Relaxed structures: CuI

In CuI, every I atom was replaced by Cl or Br. Each began in the structure of CuI, and the atoms and the lattice relaxed within its symmetry.

CuI (P4/nmm), relaxed in PBE+D3(BJ) (VASP):
{"group": "P4/nmm", "origin": 2, "cell": {"a": 4.022, "c": 6.216}, "sites": [["Cu", "2a", 0.25, 0.75, 0], ["I", "2c", 0.25, 0.25, 0.7235]]}

CuI (P4/nmm), relaxed in LDA (GPAW):
{"group": "P4/nmm", "origin": 2, "cell": {"a": 3.964, "c": 6.158}, "sites": [["Cu", "2a", 0.25, 0.75, 0], ["I", "2c", 0.25, 0.25, 0.7256]]}

CuI (P4/nmm), relaxed in r2SCAN+rVV10 (VASP):
{"group": "P4/nmm", "origin": 2, "cell": {"a": 4.057, "c": 6.363}, "sites": [["Cu", "2a", 0.25, 0.75, 0], ["I", "2c", 0.25, 0.25, 0.7334]]}

CuI (P4/nmm), relaxed in optB88-vdW (SIESTA):
{"group": "P4/nmm", "origin": 2, "cell": {"a": 4.099, "c": 6.455}, "sites": [["Cu", "2a", 0.25, 0.75, 0], ["I", "2c", 0.25, 0.25, 0.7236]]}

CuCl (P4/nmm), unstable to distortion according to a learned potential, relaxed in PBE+D3(BJ) (VASP):
{"group": "P4/nmm", "origin": 2, "cell": {"a": 3.743, "c": 5.193}, "sites": [["Cl", "2c", 0.25, 0.25, 0.7164], ["Cu", "2a", 0.25, 0.75, 0]]}

CuCl (P4/nmm), unstable to distortion according to a learned potential, relaxed in LDA (GPAW):
{"group": "P4/nmm", "origin": 2, "cell": {"a": 3.659, "c": 5.091}, "sites": [["Cl", "2c", 0.25, 0.25, 0.7162], ["Cu", "2a", 0.25, 0.75, 0]]}

CuCl (P4/nmm), unstable to distortion according to a learned potential, relaxed in optB88-vdW (SIESTA):
{"group": "P4/nmm", "origin": 2, "cell": {"a": 3.866, "c": 5.139}, "sites": [["Cl", "2c", 0.25, 0.25, 0.7134], ["Cu", "2a", 0.25, 0.75, 0]]}

CuBr (P4/nmm), relaxed in PBE+D3(BJ) (VASP):
{"group": "P4/nmm", "origin": 2, "cell": {"a": 3.808, "c": 5.791}, "sites": [["Br", "2c", 0.25, 0.25, 0.7185], ["Cu", "2a", 0.25, 0.75, 0]]}

CuBr (P4/nmm), relaxed in LDA (GPAW):
{"group": "P4/nmm", "origin": 2, "cell": {"a": 3.732, "c": 5.686}, "sites": [["Br", "2c", 0.25, 0.25, 0.7186], ["Cu", "2a", 0.25, 0.75, 0]]}

CuBr (P4/nmm), relaxed in r2SCAN+rVV10 (VASP):
{"group": "P4/nmm", "origin": 2, "cell": {"a": 3.821, "c": 5.857}, "sites": [["Br", "2c", 0.25, 0.25, 0.7253], ["Cu", "2a", 0.25, 0.75, 0]]}

CuBr (P4/nmm), relaxed in optB88-vdW (SIESTA):
{"group": "P4/nmm", "origin": 2, "cell": {"a": 3.89, "c": 5.876}, "sites": [["Br", "2c", 0.25, 0.25, 0.717], ["Cu", "2a", 0.25, 0.75, 0]]}

CuBr (P4/nmm), held on the lattice of CuI, relaxed in PBE+D3(BJ) (VASP):
{"group": "P4/nmm", "origin": 2, "cell": {"a": 4.022, "c": 6.216}, "sites": [["Br", "2c", 0.25, 0.25, 0.7531], ["Cu", "2a", 0.25, 0.75, 0]]}

CuBr (P4/nmm), held on the lattice of CuI, relaxed in LDA (GPAW):
{"group": "P4/nmm", "origin": 2, "cell": {"a": 3.964, "c": 6.158}, "sites": [["Br", "2c", 0.25, 0.25, 0.7603], ["Cu", "2a", 0.25, 0.75, 0]]}

CuBr (P4/nmm), held on the lattice of CuI, relaxed in optB88-vdW (SIESTA):
{"group": "P4/nmm", "origin": 2, "cell": {"a": 4.098, "c": 6.456}, "sites": [["Br", "2c", 0.25, 0.25, 0.7566], ["Cu", "2a", 0.25, 0.75, 0]]}
